Relaxed structures: MoTe4Br

In MoTe4Br, one Te atom in 16 (site 1 of 4) was replaced by P or Sb. All runs used one cell of 24 atoms, in which the atoms and the lattice relaxed.

P substituting for Te (site 1 of 4) in MoTe4Br (P-1), 1 in 16, relaxed in r2SCAN+D3(BJ):
24
Lattice="3.3854 -4.1063 -6.9271 -5.0515 3.4519 -6.8413 5.3132 7.5881 0.114" pbc="T T T"
Te 3.665 5.234 -12.098
Br 1.678 2.477 -10.896
Br -1.628 0.333 -9.759
Te 5.259 3.437 -8.954
Te -1.568 3.428 -8.938
Te 1.8 5.063 -8.452
Te 0.285 9.107 -7.976
P 1.811 1.743 -7.792
Te -1.613 5.517 -7.252
Te 5.285 5.535 -7.29
Mo -3.561 3.461 -6.849
Mo 0.365 3.457 -6.79
Mo 3.285 3.464 -6.84
Mo 7.214 3.459 -6.827
Te -1.599 1.427 -6.369
Te 5.235 1.404 -6.443
Te 3.373 -2.193 -5.694
Te 1.839 5.397 -5.593
Te 1.852 1.729 -5.306
Te -1.641 3.536 -4.684
Te 5.251 3.458 -4.727
Br 5.25 6.565 -3.907
Br 1.944 4.475 -2.844
Te -0.014 1.692 -1.573

P substituting for Te (site 1 of 4) in MoTe4Br (P-1), 1 in 16, relaxed in PBE+D3(BJ):
24
Lattice="3.3253 -4.1034 -6.8414 -5.0576 3.2801 -6.7032 5.2653 7.3964 0.2457" pbc="T T T"
Te 3.542 4.917 -11.684
Br 1.607 2.224 -10.584
Br -1.686 0.222 -9.568
Te -1.588 3.217 -8.78
Te 5.199 3.228 -8.762
Te 1.746 4.829 -8.341
Te 0.232 8.717 -7.662
P 1.753 1.548 -7.612
Te -1.633 5.358 -7.107
Te 5.215 5.378 -7.111
Mo -3.567 3.289 -6.702
Mo 3.233 3.284 -6.673
Mo 0.304 3.274 -6.624
Mo 7.104 3.274 -6.612
Te -1.64 1.229 -6.206
Te 5.145 1.205 -6.232
Te 3.309 -2.153 -5.654
Te 1.78 5.242 -5.469
Te 1.796 1.587 -5.089
Te 5.145 3.314 -4.53
Te -1.683 3.377 -4.52
Br 5.168 6.327 -3.729
Br 1.92 4.341 -2.709
Te -0.006 1.649 -1.627

Sb substituting for Te (site 1 of 4) in MoTe4Br (P-1), 1 in 16, relaxed in r2SCAN+D3(BJ):
24
Lattice="3.3973 -4.1283 -6.9911 -5.0559 3.4349 -6.8749 5.3318 7.6042 0.1321" pbc="T T T"
Te 3.691 5.191 -12.188
Br 1.692 2.489 -10.893
Br -1.604 0.329 -9.822
Te -1.583 3.442 -8.978
Te 5.288 3.46 -8.986
Te 1.809 5.116 -8.426
Sb 1.835 1.545 -8.213
Te 0.281 9.116 -8.001
Te -1.61 5.495 -7.266
Te 5.3 5.529 -7.282
Mo -3.566 3.437 -6.88
Mo 3.322 3.457 -6.876
Mo 7.24 3.46 -6.858
Mo 0.357 3.434 -6.832
Te -1.6 1.39 -6.453
Te 5.269 1.403 -6.476
Te 3.388 -2.212 -5.745
Te 1.846 5.393 -5.625
Te 1.869 1.802 -5.279
Te -1.652 3.424 -4.72
Te 5.291 3.442 -4.742
Br 5.275 6.583 -3.898
Br 1.95 4.512 -2.806
Te -0.01 1.693 -1.56

Sb substituting for Te (site 1 of 4) in MoTe4Br (P-1), 1 in 16, relaxed in PBE+D3(BJ):
24
Lattice="3.3262 -4.1154 -6.8965 -5.0668 3.2682 -6.7465 5.2898 7.4178 0.2601" pbc="T T T"
Te 3.563 4.907 -11.776
Br 1.6 2.257 -10.686
Br -1.658 0.213 -9.641
Te -1.598 3.24 -8.83
Te 5.219 3.264 -8.79
Te 1.752 4.884 -8.316
Sb 1.776 1.324 -7.978
Te 0.232 8.74 -7.699
Te -1.634 5.344 -7.131
Te 5.221 5.384 -7.099
Mo -3.577 3.279 -6.745
Mo 0.289 3.261 -6.661
Mo 3.264 3.287 -6.697
Mo 7.129 3.295 -6.638
Te -1.646 1.208 -6.28
Te 5.176 1.221 -6.263
Te 3.314 -2.165 -5.686
Te 1.779 5.243 -5.493
Te 1.804 1.662 -5.053
Te -1.7 3.299 -4.564
Te 5.176 3.313 -4.542
Br 5.193 6.353 -3.726
Br 1.921 4.38 -2.685
Te -0.002 1.655 -1.616
